Relaxed structures: In5Al2As4Sb3

In In5Al2As4Sb3, one Al atom in 6 (next to 3 As and 1 Sb) was replaced by Zn or Ga. All runs used one cell of 42 atoms, in which the atoms and the lattice relaxed.

In5Al2As4Sb3 (Cm), relaxed in r2SCAN:
{"group": "Cm", "cell": {"a": 7.572, "b": 4.372, "c": 25.195, "beta": 95.76}, "sites": [["Al", "2a", 0.037, 0.5, 0.6111], ["Al", "2a", 0.1043, 0, 0.313], ["As", "2a", 0.0019, 0, 0.0058], ["As", "2a", 0.0697, 0.5, 0.7092], ["As", "2a", 0.2152, 0.5, 0.1455], ["As", "2a", 0.4287, 0, 0.2862], ["In", "2a", 0.18, 0.5, 0.04], ["In", "2a", 0.2479, 0, 0.7436], ["In", "2a", 0.3212, 0.5, 0.4635], ["In", "2a", 0.3934, 0, 0.1799], ["In", "2a", 0.4669, 0.5, 0.9008], ["Sb", "2a", 0.1398, 0, 0.4192], ["Sb", "2a", 0.2854, 0, 0.8563], ["Sb", "2a", 0.3586, 0.5, 0.576]]}

In5Al2As4Sb3 (Cm), relaxed in PBEsol:
{"group": "Cm", "cell": {"a": 7.543, "b": 4.355, "c": 25.085, "beta": 95.76}, "sites": [["Al", "2a", 0.037, 0.5, 0.611], ["Al", "2a", 0.1042, 0, 0.3127], ["As", "2a", 0.0019, 0, 0.0059], ["As", "2a", 0.0698, 0.5, 0.7094], ["As", "2a", 0.2153, 0.5, 0.1456], ["As", "2a", 0.4287, 0, 0.2864], ["In", "2a", 0.1799, 0.5, 0.04], ["In", "2a", 0.2479, 0, 0.7436], ["In", "2a", 0.3212, 0.5, 0.4635], ["In", "2a", 0.3934, 0, 0.18], ["In", "2a", 0.4669, 0.5, 0.9008], ["Sb", "2a", 0.1398, 0, 0.4191], ["Sb", "2a", 0.2854, 0, 0.8562], ["Sb", "2a", 0.3586, 0.5, 0.5758]]}

In5Al2As4Sb3 (Cm), relaxed in PBEsol0:
{"group": "Cm", "cell": {"a": 7.49, "b": 4.325, "c": 24.886, "beta": 95.76}, "sites": [["Al", "2a", 0.3957, 0.5, 0.687], ["Al", "2a", 0.463, 0, 0.3889], ["As", "2a", 0.0713, 0.5, 0.714], ["As", "2a", 0.2849, 0, 0.8546], ["As", "2a", 0.43, 0, 0.2902], ["As", "2a", 0.4981, 0.5, 0.9944], ["In", "2a", 0.0332, 0, 0.0996], ["In", "2a", 0.1068, 0.5, 0.8204], ["In", "2a", 0.1788, 0, 0.5366], ["In", "2a", 0.2519, 0.5, 0.2558], ["In", "2a", 0.3201, 0, 0.9604], ["Sb", "2a", 0.1414, 0, 0.4242], ["Sb", "2a", 0.2145, 0.5, 0.1434], ["Sb", "2a", 0.3602, 0.5, 0.5806]]}

Zn substituting for Al (next to 3 As and 1 Sb) in In5Al2As4Sb3 (Cm), 1 in 6, relaxed in r2SCAN:
42
Lattice="6.5319 -3.7712 0.0013 6.5325 3.7723 0.0006 -2.1736 1.2549 25.1425" pbc="T T T"
In 0.001 -0.001 2.452
In 4.356 0 2.453
In 8.712 0 2.466
Sb 4.358 -2.513 3.614
Sb 2.178 1.254 3.614
Sb 6.531 1.259 3.613
In 4.357 -2.514 6.441
In 2.179 1.256 6.44
In 6.533 1.258 6.439
As 6.534 -1.256 7.312
As 4.356 2.515 7.311
As 8.71 2.514 7.312
Al 6.533 -1.255 9.773
Al 4.358 2.513 9.773
Al 8.709 2.513 9.773
Sb 0 0.003 10.661
Sb 4.353 -0.001 10.662
Sb 8.712 -0.001 10.664
In 4.383 0.014 13.484
In 8.687 0.014 13.486
In 6.535 3.741 13.484
Sb 4.355 -2.514 14.651
Sb 2.177 1.257 14.65
Sb 6.532 1.258 14.704
Al 4.358 -2.516 17.37
Al 2.181 1.255 17.37
Zn 6.536 1.256 17.386
As 6.536 -1.283 17.943
As 2.202 -1.247 17.942
As 4.337 2.525 17.942
In 2.193 -1.252 20.582
In 6.535 -1.273 20.582
In 4.346 2.52 20.581
As 4.367 0.004 21.475
As 8.703 0.005 21.475
As 6.535 3.76 21.475
In 4.363 0.001 24.099
In 8.709 0.001 24.099
In 6.536 3.765 24.099
As 4.358 -2.516 24.98
As 2.181 1.255 24.98
As 6.536 1.256 24.994

Zn substituting for Al (next to 3 As and 1 Sb) in In5Al2As4Sb3 (Cm), 1 in 6, relaxed in PBEsol:
42
Lattice="6.5086 -3.7577 0.0016 6.5079 3.7566 0.0008 -2.1649 1.2499 25.0337" pbc="T T T"
In 0.002 -0.001 2.439
In 4.341 -0.002 2.44
In 8.68 -0.002 2.453
Sb 4.343 -2.504 3.602
Sb 2.171 1.248 3.601
Sb 6.507 1.252 3.601
In 4.342 -2.506 6.417
In 2.171 1.25 6.416
In 6.509 1.251 6.416
As 6.511 -1.253 7.275
As 4.34 2.504 7.274
As 8.679 2.502 7.275
Al 6.51 -1.251 9.733
Al 4.342 2.502 9.733
Al 8.677 2.501 9.733
Sb 0.001 0.002 10.621
Sb 4.338 -0.003 10.622
Sb 8.681 -0.003 10.624
In 4.369 0.016 13.429
In 8.651 0.015 13.431
In 6.509 3.723 13.429
Sb 4.34 -2.505 14.591
Sb 2.17 1.251 14.591
Sb 6.509 1.251 14.66
Al 4.343 -2.507 17.302
Zn 6.512 1.25 17.322
Al 2.173 1.25 17.301
As 2.18 -1.25 17.854
As 6.512 -1.263 17.855
As 4.335 2.507 17.854
In 6.512 -1.269 20.49
In 2.185 -1.247 20.489
In 4.33 2.51 20.489
As 4.351 0.003 21.375
As 8.671 0.003 21.376
As 6.511 3.744 21.375
In 4.347 -0.001 23.994
In 8.679 -0.001 23.994
In 6.513 3.749 23.994
As 4.344 -2.508 24.867
As 2.174 1.249 24.866
As 6.513 1.249 24.88

Ga substituting for Al (next to 3 As and 1 Sb) in In5Al2As4Sb3 (Cm), 1 in 6, relaxed in r2SCAN:
42
Lattice="6.5601 -3.7875 -0.0005 6.5602 3.7876 -0.0002 -2.1881 1.2633 25.0632" pbc="T T T"
In 0 0 2.486
In 4.373 0 2.485
In 8.747 0 2.486
Sb 4.373 -2.525 3.601
Sb 2.187 1.262 3.601
Sb 6.56 1.263 3.601
In 4.373 -2.525 6.425
In 2.186 1.263 6.426
In 6.56 1.263 6.425
As 2.186 -1.263 7.289
As 6.56 -1.262 7.289
As 4.373 2.525 7.289
Al 2.186 -1.262 9.746
Al 6.56 -1.262 9.746
Al 4.373 2.525 9.746
Sb 0 0 10.627
Sb 4.373 0 10.626
Sb 8.747 0 10.626
In -0.001 0.008 13.447
In 4.366 -0.003 13.447
In 8.752 -0.003 13.447
Sb 6.559 1.263 14.543
Sb 4.372 -2.524 14.563
Sb 2.186 1.263 14.563
Al 4.373 -2.525 17.226
Al 2.186 1.263 17.226
Ga 6.559 1.263 17.198
As 2.191 -1.259 17.894
As 6.559 -1.268 17.894
As 4.367 2.529 17.894
In 6.558 -1.259 20.553
In 4.374 2.525 20.553
In 8.743 2.525 20.553
As -0.002 0.002 21.416
As 4.371 0.001 21.416
As 8.746 0.001 21.416
In -0.001 0 24.06
In 4.373 0.001 24.06
In 8.745 0.001 24.06
As 4.372 -2.524 24.917
As 2.186 1.263 24.918
As 6.559 1.263 24.918

Ga substituting for Al (next to 3 As and 1 Sb) in In5Al2As4Sb3 (Cm), 1 in 6, relaxed in PBEsol:
42
Lattice="6.535 -3.773 -0.0007 6.5349 3.7728 -0.0004 -2.1804 1.2588 24.9547" pbc="T T T"
In 0 0 2.471
In 4.356 0 2.471
In 8.713 0 2.471
Sb 4.357 -2.515 3.587
Sb 2.178 1.257 3.588
Sb 6.535 1.258 3.587
In 4.356 -2.515 6.398
In 2.178 1.258 6.398
In 6.535 1.258 6.397
As 2.178 -1.258 7.253
As 6.535 -1.257 7.252
As 4.357 2.515 7.253
Al 2.178 -1.258 9.709
Al 6.535 -1.257 9.708
Al 4.356 2.515 9.709
Sb 0 0 10.586
Sb 4.356 0 10.586
Sb 8.713 0 10.586
In -0.002 0.008 13.391
In 4.349 -0.002 13.391
In 8.717 -0.002 13.391
Sb 4.355 -2.514 14.505
Sb 2.177 1.259 14.505
Sb 6.533 1.259 14.486
Ga 6.534 1.258 17.134
Al 4.355 -2.515 17.164
Al 2.177 1.258 17.164
As 2.179 -1.256 17.809
As 6.534 -1.259 17.809
As 4.354 2.517 17.809
In 6.532 -1.254 20.461
In 4.356 2.516 20.461
In 8.709 2.515 20.461
As -0.003 0.002 21.319
As 4.353 0.001 21.318
As 8.712 0.001 21.318
In -0.002 0.001 23.952
In 4.355 0.001 23.952
In 8.711 0.001 23.952
As 4.355 -2.514 24.806
As 2.177 1.258 24.806
As 6.533 1.258 24.806

Ga substituting for Al (next to 3 As and 1 Sb) in In5Al2As4Sb3 (Cm), 1 in 6, relaxed in PBEsol0:
42
Lattice="6.487 -3.7452 -0.0004 6.4874 3.746 -0.0002 -2.1634 1.2491 24.7365" pbc="T T T"
In 0.001 0 2.471
In 4.325 0 2.47
In 8.65 0 2.47
Sb 4.325 -2.497 3.545
Sb 2.163 1.249 3.545
Sb 6.487 1.249 3.545
In 4.324 -2.496 6.324
In 2.162 1.249 6.325
In 6.487 1.249 6.324
As 2.162 -1.248 7.181
As 6.486 -1.248 7.181
As 4.324 2.498 7.181
Al 2.162 -1.248 9.624
Al 6.487 -1.248 9.623
Al 4.325 2.498 9.624
Sb 0 0 10.497
Sb 4.324 0.001 10.497
Sb 8.649 0.001 10.497
In 0 0.007 13.277
In 4.318 -0.003 13.277
In 8.655 -0.003 13.277
Sb 6.486 1.249 14.344
Sb 4.324 -2.497 14.36
Sb 2.162 1.249 14.361
Al 4.324 -2.496 16.988
Al 2.161 1.249 16.988
Ga 6.486 1.25 16.959
As 6.486 -1.244 17.661
As 4.327 2.496 17.662
As 8.646 2.497 17.661
In 6.486 -1.244 20.293
In 4.328 2.496 20.294
In 8.645 2.496 20.293
As -0.001 0.003 21.141
As 4.322 0 21.14
As 8.651 0 21.14
In -0.001 0.001 23.759
In 4.324 0.001 23.758
In 8.649 0.001 23.758
As 4.324 -2.496 24.599
As 2.161 1.249 24.599
As 6.486 1.249 24.598
